Relaxed structures: SnSSe

In strained SnSSe, one Se atom in 8 was replaced by P or As. All runs used one cell of 24 atoms, in which the atoms and the lattice normal to the strained plane relaxed.

SnSSe (P63mc), under +0.75% of biaxial strain in the (0001) plane (on the ordered crystal's own axes), relaxed in PBE+D3(BJ) (VASP):
{"group": "P6_3mc", "cell": {"a": 3.779, "c": 11.844}, "sites": [["S", "2a", 0, 0, 0.0021], ["Se", "2b", "1/3", "2/3", 0.7439], ["Sn", "2b", "1/3", "2/3", 0.379]]}

P substituting for Se in SnSSe (P63mc), under +0.75% of biaxial strain in the (0001) plane (on the ordered crystal's own axes), 1 in 8, spin-polarized, relaxed in PBE+D3(BJ) (VASP):
{"group": "P3m1", "cell": {"a": 7.557, "c": 11.608}, "sites": [["P", "1a", 0, 0, 0.7529], ["S", "1c", "2/3", "1/3", 0.5025], ["S", "1c", "2/3", "1/3", 0.9937], ["S", "3d", 0.1653, 0.3306, 0.994], ["S", "3d", 0.1682, 0.3364, 0.4938], ["Se", "1b", "1/3", "2/3", 0.2571], ["Se", "3d", 0.0049, 0.5025, 0.7609], ["Se", "3d", 0.3347, 0.1674, 0.2581], ["Sn", "1a", 0, 0, 0.1215], ["Sn", "1b", "1/3", "2/3", 0.6187], ["Sn", "3d", 0.3281, 0.1641, 0.6249], ["Sn", "3d", 0.5003, 0.0006, 0.1195]]}

As substituting for Se in SnSSe (P63mc), under +0.75% of biaxial strain in the (0001) plane (on the ordered crystal's own axes), 1 in 8, spin-polarized, relaxed in PBE+D3(BJ) (VASP):
{"group": "P3m1", "cell": {"a": 7.557, "c": 11.872}, "sites": [["As", "1a", 0, 0, 0.7656], ["S", "1c", "2/3", "1/3", 0.5018], ["S", "1c", "2/3", "1/3", 0.9976], ["S", "3d", 0.1661, 0.3323, 0.9975], ["S", "3d", 0.1691, 0.3382, 0.4947], ["Se", "1b", "1/3", "2/3", 0.2549], ["Se", "3d", 0.0019, 0.501, 0.7577], ["Se", "3d", 0.3339, 0.167, 0.2557], ["Sn", "1a", 0, 0, 0.1214], ["Sn", "1b", "1/3", "2/3", 0.6207], ["Sn", "3d", 0.3278, 0.1639, 0.6199], ["Sn", "3d", 0.5001, 0.0001, 0.1205]]}
